Relaxed structures: Fe2Pt3Ni

Films of Fe2Pt3Ni with (110) faces were cut to different thicknesses. Each has the bulk's composition, and bare surfaces. The in-plane lattice was held at the bulk's, and all atoms relaxed.

The (110) surface of Fe2Pt3Ni (P4/mmm), 3.8 Å film, spin-polarized, relaxed in r2SCAN:
12
Lattice="11.0843 0 0 0 3.8439 0 0 0 14.8958" pbc="T T F"
Fe 3.717 1.922 6.446
Fe 7.367 1.922 6.446
Pt 2.008 0 6.521
Pt 5.542 0 6.501
Pt 9.076 0 6.521
Ni 0 1.922 6.777
Ni 0 0 8.119
Pt 2.008 1.922 8.375
Pt 5.542 1.922 8.395
Pt 9.076 1.922 8.375
Fe 3.717 0 8.45
Fe 7.367 0 8.45

The (110) surface of Fe2Pt3Ni (P4/mmm), 3.8 Å film, spin-polarized, relaxed in PBEsol:
12
Lattice="11.0406 0 0 0 3.7893 0 0 0 14.8958" pbc="T T F"
Pt 1.866 0 6.529
Pt 5.52 0 6.508
Pt 9.174 0 6.529
Fe 3.673 1.895 6.572
Fe 7.368 1.895 6.572
Ni 0 1.895 6.658
Ni 0 0 8.238
Fe 3.673 0 8.324
Fe 7.368 0 8.324
Pt 1.866 1.895 8.367
Pt 5.52 1.895 8.388
Pt 9.174 1.895 8.367

The (110) surface of Fe2Pt3Ni (P4/mmm), 5.7 Å film, spin-polarized, relaxed in r2SCAN:
18
Lattice="11.0843 0 0 0 3.8439 0 0 0 16.7916" pbc="T T F"
Pt 1.885 0 6.516
Pt 5.542 0 6.494
Pt 9.199 0 6.516
Fe 3.646 1.922 6.492
Fe 7.438 1.922 6.492
Ni 0 1.922 6.553
Ni 0 0 8.396
Fe 3.695 0 8.396
Fe 7.389 0 8.396
Pt 1.775 1.922 8.396
Pt 5.542 1.922 8.396
Pt 9.31 1.922 8.396
Ni 0 1.922 10.239
Pt 1.885 0 10.276
Pt 5.542 0 10.297
Pt 9.199 0 10.276
Fe 3.646 1.922 10.3
Fe 7.438 1.922 10.3

The (110) surface of Fe2Pt3Ni (P4/mmm), 5.7 Å film, spin-polarized, relaxed in PBEsol:
18
Lattice="11.0406 0 0 0 3.7893 0 0 0 16.7916" pbc="T T F"
Pt 1.813 0 6.542
Pt 5.52 0 6.508
Pt 9.228 0 6.542
Fe 3.647 1.895 6.542
Fe 7.394 1.895 6.542
Ni 0 1.895 6.611
Ni 0 0 8.396
Fe 3.682 0 8.396
Fe 7.359 0 8.396
Pt 1.848 1.895 8.396
Pt 5.52 1.895 8.396
Pt 9.192 1.895 8.396
Ni 0 1.895 10.181
Fe 3.647 1.895 10.25
Fe 7.394 1.895 10.25
Pt 1.813 0 10.25
Pt 5.52 0 10.284
Pt 9.228 0 10.25

The (110) surface of Fe2Pt3Ni (P4/mmm), 7.6 Å film, spin-polarized, relaxed in r2SCAN:
24
Lattice="11.0843 0 0 0 3.8439 0 0 0 18.6874" pbc="T T F"
Pt 1.821 0 6.509
Pt 5.542 0 6.469
Pt 9.264 0 6.509
Fe 3.618 1.922 6.491
Fe 7.466 1.922 6.491
Ni 0 1.922 6.601
Fe 3.69 0 8.344
Fe 7.394 0 8.344
Ni 0 0 8.365
Pt 1.833 1.922 8.391
Pt 5.542 1.922 8.367
Pt 9.251 1.922 8.391
Pt 1.833 0 10.297
Pt 5.542 0 10.32
Pt 9.251 0 10.297
Ni 0 1.922 10.322
Fe 3.69 1.922 10.343
Fe 7.394 1.922 10.343
Ni 0 0 12.086
Fe 3.618 0 12.196
Fe 7.466 0 12.196
Pt 1.821 1.922 12.178
Pt 5.542 1.922 12.218
Pt 9.264 1.922 12.178
